Relaxed structures: MgSiO3

Films of MgSiO3 with (0001) faces were cut to different thicknesses. Each has the bulk's composition, and bare surfaces. Indices refer to the conventional cell of the ordered crystal (R-3). The in-plane lattice was held at the bulk's, and all atoms relaxed.

The (0001) surface of MgSiO3 (R-3), 4.6 Å film, relaxed in r2SCAN (VASP):
10
Lattice="4.7305 0 0 -2.3652 4.0967 0 0 0 16.8198" pbc="T T F"
Mg 0 2.731 6.862
O 3.263 0.189 7.415
O 0.898 1.176 7.415
O 2.935 2.731 7.415
Si 0 0 8.41
Si 2.365 1.366 8.41
O 1.468 0.189 9.405
O 3.833 1.176 9.405
O 1.795 2.731 9.405
Mg 0 2.731 9.957

The (0001) surface of MgSiO3 (R-3), 9.1 Å film, relaxed in r2SCAN (VASP):
20
Lattice="4.7305 0 0 -2.3652 4.0967 0 0 0 21.3916" pbc="T T F"
Mg 0 2.731 6.987
O 3.265 0.221 7.418
O 0.925 1.159 7.418
O 2.906 2.717 7.418
Si 0 0 8.329
Si 2.365 1.366 8.458
O 1.459 0.128 9.413
O 3.89 1.2 9.413
O 1.746 2.769 9.413
Mg 0 2.731 10.377
Mg 0 0 11.015
O 0.84 1.531 11.978
O -1.459 2.603 11.978
O 0.619 4.059 11.978
Si 2.365 1.366 12.934
Si 0 2.731 13.062
O 1.824 0.014 13.973
O 3.806 1.573 13.973
O 1.466 2.51 13.973
Mg 0 0 14.405

The (0001) surface of MgSiO3 (R-3), 13.7 Å film, relaxed in r2SCAN (VASP):
30
Lattice="4.7305 0 0 -2.3652 4.0967 0 0 0 25.9633" pbc="T T F"
Mg 0 2.731 7.011
O 3.264 0.22 7.448
O 0.924 1.16 7.448
O 2.908 2.717 7.448
Si 0 0 8.362
Si 2.365 1.366 8.485
O 1.457 0.131 9.443
O 3.888 1.197 9.443
O 1.75 2.769 9.443
Mg 0 2.731 10.393
Mg 0 0 11.064
O 0.844 1.557 11.983
O -1.439 2.587 11.983
O 0.595 4.049 11.983
Si 2.365 1.366 12.854
Si 0 2.731 13.11
O 1.77 0.047 13.98
O 3.805 1.509 13.98
O 1.521 2.54 13.98
Mg 0 0 14.899
Mg 2.365 1.366 15.57
O 0.615 1.328 16.52
O -1.523 2.9 16.52
O 0.908 3.966 16.52
Si 0 2.731 17.478
Si 0 0 17.601
O -0.542 1.38 18.515
O 1.442 2.937 18.515
O -0.899 3.877 18.515
Mg 2.365 1.366 18.952

The (0001) surface of MgSiO3 (R-3), 18.3 Å film, relaxed in r2SCAN (VASP):
40
Lattice="4.7305 0 0 -2.3652 4.0967 0 0 0 30.535" pbc="T T F"
Mg 0 2.731 7.042
O 3.264 0.22 7.479
O 0.924 1.16 7.479
O 2.908 2.717 7.479
Si 0 0 8.393
Si 2.365 1.366 8.517
O 1.457 0.131 9.474
O 3.888 1.197 9.474
O 1.75 2.769 9.474
Mg 0 2.731 10.423
Mg 0 0 11.094
O 0.844 1.556 12.013
O -1.44 2.588 12.013
O 0.596 4.05 12.013
Si 2.365 1.366 12.886
Si 0 2.731 13.138
O 1.773 0.047 14.01
O 3.803 1.512 14.01
O 1.52 2.537 14.01
Mg 0 0 14.915
Mg 2.365 1.366 15.62
O 0.592 1.318 16.525
O -1.52 2.925 16.525
O 0.928 3.95 16.525
Si 0 2.731 17.397
Si 0 0 17.649
O -0.596 1.413 18.522
O 1.44 2.874 18.522
O -0.844 3.907 18.522
Mg 2.365 1.366 19.441
Mg 0 2.731 20.112
O 3.207 0.169 21.061
O 0.908 1.235 21.061
O 2.981 2.693 21.061
Si 0 0 22.018
Si 2.365 1.366 22.142
O 1.442 0.206 23.056
O 3.831 1.146 23.056
O 1.823 2.745 23.056
Mg 0 2.731 23.493
